Relaxed structures: VNbCN

In VNbCN, every Nb atom was replaced by Zr or Ta. Each began in the structure of VNbCN, and the atoms and the lattice relaxed within its symmetry.

VZrCN (P3m1), held on the lattice of VNbCN, relaxed in PBEsol (VASP):
{"group": "P3m1", "cell": {"a": 2.884, "c": 5.475}, "sites": [["C", "1b", "1/3", "2/3", 0.9708], ["N", "1b", "1/3", "2/3", 0.5254], ["V", "1c", "2/3", "1/3", 0.7517], ["Zr", "1c", "2/3", "1/3", 0.2521]]}
